Relaxed structures: TiMnRuAl

Films of TiMnRuAl with (110) faces were cut to different thicknesses. Each has the bulk's composition, and bare surfaces. The in-plane lattice was held at the bulk's, and all atoms relaxed.

The (110) surface of TiMnRuAl (F-43m), 4.2 Å film, spin-polarized, relaxed in PBEsol (doubtful):
8
Lattice="5.9731 0 0 0 4.2236 0 0 0 15.1118" pbc="T T F"
Al 0.026 2.112 6.301
Ti 2.957 2.112 6.454
Ru 1.404 0 6.716
Mn 4.573 0 6.651
Ru 4.39 2.112 8.395
Mn 1.587 2.112 8.461
Ti 5.944 0 8.658
Al 3.012 0 8.811

The (110) surface of TiMnRuAl (F-43m), 6.3 Å film, spin-polarized, relaxed in PBEsol:
12
Lattice="5.9731 0 0 0 4.2236 0 0 0 17.2236" pbc="T T F"
Al 0.028 2.112 6.423
Mn 4.525 0 6.475
Ru 1.456 0 6.599
Ti 2.9 2.112 6.622
Ti 0.046 0 8.612
Al 2.998 0 8.612
Mn 1.527 2.112 8.612
Ru 4.493 2.112 8.612
Ru 1.456 0 10.624
Ti 2.9 2.112 10.602
Mn 4.525 0 10.749
Al 0.028 2.112 10.801

The (110) surface of TiMnRuAl (F-43m), 8.4 Å film, spin-polarized, relaxed in PBEsol:
16
Lattice="5.9731 0 0 0 4.2236 0 0 0 19.3354" pbc="T T F"
Al 0.017 2.112 6.392
Mn 4.521 0 6.505
Ru 1.432 0 6.625
Ti 2.871 2.112 6.596
Mn 1.531 2.112 8.57
Ru 4.502 2.112 8.568
Ti 0.042 0 8.653
Al 3.003 0 8.656
Al 0.017 2.112 10.679
Ti 3.029 2.112 10.683
Ru 1.516 0 10.768
Mn 4.518 0 10.766
Ti 5.858 0 12.739
Ru 4.418 2.112 12.711
Mn 1.535 2.112 12.83
Al 3.003 0 12.943
